Trigonal K4AsH from first principles

This crystal was derived from K4AsF (R-3m; itself made from K2S by substitution) by replacing F by H.

GPAW relaxed the cell in PBEsol, with GPAW's PBE PAW data sets, plane waves to 600 eV, Gaussian smearing of 0.1 eV. That geometry also served for the hybrid HSE06@PBE (GPAW). A copy was also relaxed with the machine-learned potential SevenNet-l3i5.

Computing times, on virtual CPUs of a shared server
Method | k-points | One run
PBEsol (GPAW) | 7×7×7 | 2.9 min on 2 CPUs
HSE06@PBE (GPAW) | 4×4×4 | 4.5 min on 2 CPUs
SevenNet-l3i5 | n/a | under 1 s on 1 CPU
One run is the wall time to compute the 6-atom cell from scratch, at fixed geometry with those k-points, plus any analysis of its bands, orbitals and charges, which differs between methods.

A machine-learned potential finds that this structure, once disturbed, distorts and gains at least 84 meV per atom.

Band gap (eV): PBEsol gives 0.95, HSE06@PBE gives 1.68
Formation energy (eV/atom): PBEsol gives −0.178, SevenNet-l3i5 gives −0.216
Volume per atom (Å³): PBEsol gives 31.11, SevenNet-l3i5 gives 31.22
Bulk modulus (GPa): SevenNet-l3i5 gives 23
Harmonic-mean electron mass (m_e): PBEsol gives 0.424
Harmonic-mean hole mass (m_e): PBEsol gives 1.66

In PBEsol the gap is indirect; the valence edge is mainly As p; the conduction edge is mainly K s and K p.

At 0 K, SevenNet-l3i5 finds it unstable, with imaginary vibration at the zone centre (down to 373i cm⁻¹).

The crystal is trigonal, R-3m (No. 166, hexagonal axes), with a = 5.804 Å, c = 19.200 Å. Its sites are H 3b (0, 0, 1/2); K 6c (0, 0, 0.1698), 6c (0, 0, 0.3683); As 3a (0, 0, 0).